MgCuS2 (P3m1)

This crystal was derived from MgZnS2 (P3m1; itself made from ZnS by substitution) by replacing Zn by Cu.

VASP relaxed the cell in PBEsol, with PBE PAW potentials (Mg, S, Cu), a 500 eV cutoff, Gaussian smearing of 0.1 eV. A copy was also relaxed with the machine-learned potential PET-MAD-S 1.6 and SCAN+rVV10 (VASP).

Computing times, on virtual CPUs of a shared AMD EPYC server
Method | k-points | One run
PBEsol (VASP) | 11×11×6 | 93 s on 1 CPU
SCAN+rVV10 (VASP) | 11×11×6 | 5.3 min on 2 CPUs
PET-MAD-S 1.6 | n/a | under 1 s on 1 CPU
One run is the wall time to compute the 4-atom cell from scratch, at fixed geometry with those k-points, plus any analysis of its bands, orbitals and charges, which differs between methods.

The formation energy's elemental references include the S8 molecule. The Fermi velocity is from interpolated bands, which at times puts it 10 to 20% too low. SCAN+rVV10 is the meta-GGA SCAN with nonlocal correlation for dispersion forces. The density of states is a broadened average over interpolated bands, and can be 20% or more from the value at the Fermi level itself.

The crystal is trigonal (P3m1). Its primitive cell in extended XYZ format, in Å:
4
Lattice="3.7825 0 0 -1.8913 3.2758 0 0 0 6.3433" pbc="T T T"
Mg 0 2.184 3.142
S 0 0 4.094
S 0 2.184 0.673
Cu 0 0 0.021

At 0 K, PBEsol finds no imaginary vibration at the zone centre.

Property | PBEsol | PET-MAD-S 1.6 | SCAN+rVV10
Formation energy (eV/atom) | −0.706 | −0.870 | −0.885
Volume per atom (Å³) | 19.65 | 20.04 | 19.69
Bulk modulus (GPa) | n/a | 65 | n/a
Density of states at E_F (states/eV per atom) | 0.62 | n/a | 0.62
Shear modulus (GPa) | n/a | 18 | n/a
Highest phonon at Γ (cm⁻¹) | 368 | 369 | n/a
Mean Fermi velocity (10⁵ m/s) | 3.0 | n/a | 3.0

It has no band gap in PBEsol, and the states at the Fermi level are mainly Cu d and S p.